Relaxed structures: Ti6PdPt

Biaxial strain was applied to Ti6PdPt in the (110) plane. Positive strain is tensile. The atoms and the rest of the lattice relaxed, so that the only stress is the imposed one.

Ti6PdPt (Pm-3), relaxed in LDA (GPAW):
{"group": "Pm-3", "cell": {"a": 4.937}, "sites": [["Pd", "1a", 0, 0, 0], ["Pt", "1b", 0.5, 0.5, 0.5], ["Ti", "6f", 0, 0.5, 0.251]]}

Ti6PdPt (Pm-3), relaxed in r2SCAN+D3(BJ)-ATM (our DFT code):
{"group": "Pm-3", "cell": {"a": 5.014}, "sites": [["Pd", "1a", 0, 0, 0], ["Pt", "1b", 0.5, 0.5, 0.5], ["Ti", "6f", 0, 0.5, 0.2522]]}

Ti6PdPt (Pm-3), +0.75% biaxial strain in the (110) plane, relaxed in r2SCAN (our DFT code):
{"group": "P2/m", "cell": {"a": 5.029, "b": 5.07, "c": 5.029, "beta": 90.93}, "sites": [["Pd", "1a", 0, 0, 0], ["Pt", "1h", 0.5, 0.5, 0.5], ["Ti", "2k", 0, 0.2524, 0.5], ["Ti", "2m", 0.4986, 0, 0.2526], ["Ti", "2n", 0.2521, 0.5, 0.002]]}

Ti6PdPt (Pm-3), +0.75% biaxial strain in the (110) plane, relaxed in PBEsol (our DFT code):
{"group": "P2/m", "cell": {"a": 4.987, "b": 5.026, "c": 4.987, "beta": 90.9}, "sites": [["Pd", "1a", 0, 0, 0], ["Pt", "1h", 0.5, 0.5, 0.5], ["Ti", "2k", 0, 0.2515, 0.5], ["Ti", "2m", 0.499, 0, 0.2518], ["Ti", "2n", 0.2513, 0.5, 0.0014]]}

Ti6PdPt (Pm-3), +0.75% biaxial strain in the (110) plane, relaxed in HSE06 (our DFT code):
{"group": "P2/m", "cell": {"a": 5.019, "b": 5.061, "c": 5.02, "beta": 90.94}, "sites": [["Pd", "1a", 0, 0, 0], ["Pt", "1h", 0.5, 0.5, 0.5], ["Ti", "2j", 0.5, 0.2538, 0], ["Ti", "2m", 0.254, 0, 0.4984], ["Ti", "2n", 0.0021, 0.5, 0.2531]]}

Ti6PdPt (Pm-3), +1.5% biaxial strain in the (110) plane, relaxed in r2SCAN (our DFT code):
{"group": "P2/m", "cell": {"a": 5.027, "b": 5.107, "c": 5.027, "beta": 91.84}, "sites": [["Pd", "1a", 0, 0, 0], ["Pt", "1h", 0.5, 0.5, 0.5], ["Ti", "2k", 0, 0.2523, 0.5], ["Ti", "2m", 0.4971, 0, 0.2526], ["Ti", "2n", 0.2519, 0.5, 0.004]]}

Ti6PdPt (Pm-3), +1.5% biaxial strain in the (110) plane, relaxed in PBEsol (our DFT code):
{"group": "P2/m", "cell": {"a": 4.986, "b": 5.063, "c": 4.987, "beta": 91.78}, "sites": [["Pd", "1a", 0, 0, 0], ["Pt", "1h", 0.5, 0.5, 0.5], ["Ti", "2k", 0, 0.2516, 0.5], ["Ti", "2m", 0.4978, 0, 0.252], ["Ti", "2n", 0.2512, 0.5, 0.003]]}

Ti6PdPt (Pm-3), +1.5% biaxial strain in the (110) plane, relaxed in HSE06 (our DFT code):
{"group": "P2/m", "cell": {"a": 5.014, "b": 5.098, "c": 5.019, "beta": 91.89}, "sites": [["Pd", "1a", 0, 0, 0], ["Pt", "1h", 0.5, 0.5, 0.5], ["Ti", "2j", 0.5, 0.254, 0], ["Ti", "2m", 0.254, 0, 0.4969], ["Ti", "2n", 0.0043, 0.5, 0.2527]]}

Ti6PdPt (Pm-3), +2.25% biaxial strain in the (110) plane, relaxed in r2SCAN (our DFT code):
{"group": "P2/m", "cell": {"a": 5.026, "b": 5.145, "c": 5.027, "beta": 92.73}, "sites": [["Pd", "1a", 0, 0, 0], ["Pt", "1h", 0.5, 0.5, 0.5], ["Ti", "2k", 0, 0.2523, 0.5], ["Ti", "2m", 0.4957, 0, 0.2526], ["Ti", "2n", 0.2517, 0.5, 0.0058]]}

Ti6PdPt (Pm-3), +2.25% biaxial strain in the (110) plane, relaxed in PBEsol (our DFT code):
{"group": "P2/m", "cell": {"a": 4.987, "b": 5.101, "c": 4.987, "beta": 92.65}, "sites": [["Pd", "1a", 0, 0, 0], ["Pt", "1h", 0.5, 0.5, 0.5], ["Ti", "2k", 0, 0.2516, 0.5], ["Ti", "2m", 0.4966, 0, 0.252], ["Ti", "2n", 0.2511, 0.5, 0.0046]]}

Ti6PdPt (Pm-3), +2.25% biaxial strain in the (110) plane, relaxed in LDA (GPAW):
{"group": "P2/m", "cell": {"a": 4.934, "b": 5.048, "c": 4.935, "beta": 92.68}, "sites": [["Pd", "1a", 0, 0, 0], ["Pt", "1h", 0.5, 0.5, 0.5], ["Ti", "2k", 0, 0.2511, 0.5], ["Ti", "2m", 0.4963, 0, 0.2516], ["Ti", "2n", 0.2507, 0.5, 0.0044]]}

Ti6PdPt (Pm-3), +2.25% biaxial strain in the (110) plane, relaxed in r2SCAN+D3(BJ)-ATM (our DFT code):
{"group": "P2/m", "cell": {"a": 5.009, "b": 5.127, "c": 5.01, "beta": 92.73}, "sites": [["Pd", "1a", 0, 0, 0], ["Pt", "1h", 0.5, 0.5, 0.5], ["Ti", "2k", 0, 0.2522, 0.5], ["Ti", "2m", 0.4958, 0, 0.2526], ["Ti", "2n", 0.2516, 0.5, 0.0055]]}

Ti6PdPt (Pm-3), +2.25% biaxial strain in the (110) plane, relaxed in OFR2 (VASP):
{"group": "P2/m", "cell": {"a": 5.001, "b": 5.118, "c": 5.002, "beta": 92.69}, "sites": [["Pd", "1a", 0, 0, 0], ["Pt", "1h", 0.5, 0.5, 0.5], ["Ti", "2k", 0, 0.2517, 0.5], ["Ti", "2m", 0.4958, 0, 0.252], ["Ti", "2n", 0.2513, 0.5, 0.0056]]}

Ti6PdPt (Pm-3), +2.25% biaxial strain in the (110) plane, relaxed in HISS (our DFT code):
{"group": "P2/m", "cell": {"a": 4.987, "b": 5.126, "c": 5.015, "beta": 92.89}, "sites": [["Pd", "1a", 0, 0, 0], ["Pt", "1h", 0.5, 0.5, 0.5], ["Ti", "2j", 0.5, 0.2559, 0], ["Ti", "2m", 0.255, 0, 0.4963], ["Ti", "2n", 0.0064, 0.5, 0.2532]]}

Ti6PdPt (Pm-3), +2.25% biaxial strain in the (110) plane, relaxed in HSE06 (our DFT code):
{"group": "P2/m", "cell": {"a": 5.009, "b": 5.136, "c": 5.019, "beta": 92.81}, "sites": [["Pd", "1a", 0, 0, 0], ["Pt", "1h", 0.5, 0.5, 0.5], ["Ti", "2j", 0.5, 0.2542, 0], ["Ti", "2m", 0.2539, 0, 0.4955], ["Ti", "2n", 0.0062, 0.5, 0.2524]]}

Ti6PdPt (Pm-3), +2.25% biaxial strain in the (110) plane, other dimensions held, relaxed in r2SCAN (our DFT code):
{"group": "P2/m", "cell": {"a": 5.089, "b": 5.145, "c": 5.089, "beta": 91.27}, "sites": [["Pd", "1a", 0, 0, 0], ["Pt", "1h", 0.5, 0.5, 0.5], ["Ti", "2k", 0, 0.2527, 0.5], ["Ti", "2m", 0.4977, 0, 0.2529], ["Ti", "2n", 0.2523, 0.5, 0.0033]]}

Ti6PdPt (Pm-3), +2.25% biaxial strain in the (110) plane, other dimensions held, relaxed in PBEsol (our DFT code):
{"group": "P2/m", "cell": {"a": 5.045, "b": 5.101, "c": 5.045, "beta": 91.27}, "sites": [["Pd", "1a", 0, 0, 0], ["Pt", "1h", 0.5, 0.5, 0.5], ["Ti", "2k", 0, 0.2519, 0.5], ["Ti", "2m", 0.498, 0, 0.2522], ["Ti", "2n", 0.2516, 0.5, 0.0028]]}

Ti6PdPt (Pm-3), +2.25% biaxial strain in the (110) plane, other dimensions held, relaxed in HSE06 (our DFT code):
{"group": "P2/m", "cell": {"a": 5.08, "b": 5.136, "c": 5.08, "beta": 91.27}, "sites": [["Pd", "1a", 0, 0, 0], ["Pt", "1h", 0.5, 0.5, 0.5], ["Ti", "2k", 0, 0.2541, 0.5], ["Ti", "2m", 0.4978, 0, 0.2541], ["Ti", "2n", 0.2532, 0.5, 0.0033]]}
